Relaxed structures: TiN

In TiN, one N atom in 16 was replaced by B, C or O. All runs used one cell of 32 atoms, in which the atoms and the lattice relaxed.

B substituting for N in TiN (Fm-3m), 1 in 16, relaxed in PBEsol (Quantum ESPRESSO):
{"group": "Im-3m", "cell": {"a": 8.438}, "sites": [["B", "2a", 0, 0, 0], ["N", "6b", 0, 0, 0.5], ["N", "24h", 0, 0.2509, 0.2509], ["Ti", "8c", 0.25, 0.25, 0.25], ["Ti", "12d", 0, 0.25, 0.5], ["Ti", "12e", 0, 0, 0.2515]]}
